Tetragonal Sr4Cu4Sb3As from first principles

Sr4Cu4Sb3As was derived from SrCuBi (P4/nmm) by replacing Bi by As, then replacing 75% of the As by Sb in an ordered pattern.

r2SCAN: meta-GGA DFT (VASP), gave the structure
HSE06: hybrid DFT (VASP), at the r2SCAN geometry
PBEsol: plane-wave DFT (VASP), relaxed for itself
SevenNet-l3i5: machine-learned potential, relaxed for itself

Computing times, on virtual CPUs of a shared Intel Xeon server
Method | k-points | One run
r2SCAN (VASP) | 6×6×6 | not given
r2SCAN (GPAW) | 6×6×6 | 8.5 min on 8 CPUs
PBEsol (VASP) | 6×6×6 | not given
HSE06 (VASP) | 6×6×6 | not given
SevenNet-l3i5 | n/a | under 1 s on 1 CPU
One run is the wall time to compute the 12-atom cell from scratch, at fixed geometry with those k-points, plus any analysis of its bands, orbitals and charges, which differs between methods. HSE06 (VASP) takes its exact exchange from every second k-point along each axis.

HSE06 tends to make a metal's bands too wide and its moments too large, so a GGA is often nearer to measurement. The density of states is a broadened average over interpolated bands, and can be 20% or more from the value at the Fermi level itself.

The crystal is tetragonal (I4mm). Its primitive cell in POSCAR format:
Sr4Cu4Sb3As
1.0
-4.5621 4.5621 0
-4.5621 -4.5621 0
4.5621 0 7.1766
Cu Sr Sb As
4 4 3 1
Direct
0.9613 0.0402 0.0015
0.5402 0.4613 0.0015
0.9613 0.4613 0.0015
0.5402 0.0402 0.0015
0.9013 0.9013 0.3026
0.4013 0.4013 0.3026
0.5814 0.0814 0.6629
0.1063 0.6063 0.7126
0.147 0.147 0.794
0.647 0.647 0.794
0.3462 0.8462 0.1923
0.8664 0.3664 0.2328

At 0 K, SevenNet-l3i5 finds no imaginary vibration in a supercell of 48 atoms.

Property | r2SCAN | HSE06 | PBEsol | SevenNet-l3i5
Formation energy (eV/atom) | −0.753 | n/a | −0.656 | −0.662
Volume per atom (Å³) | 24.89 | n/a | 23.93 | 25.51
Bulk modulus (GPa) | n/a | n/a | n/a | 33
Density of states within 0.4 eV of E_F (states/eV per atom) | 0.10 | 0.05 | 0.16 | n/a

It has no band gap in r2SCAN. It has none in HSE06 either.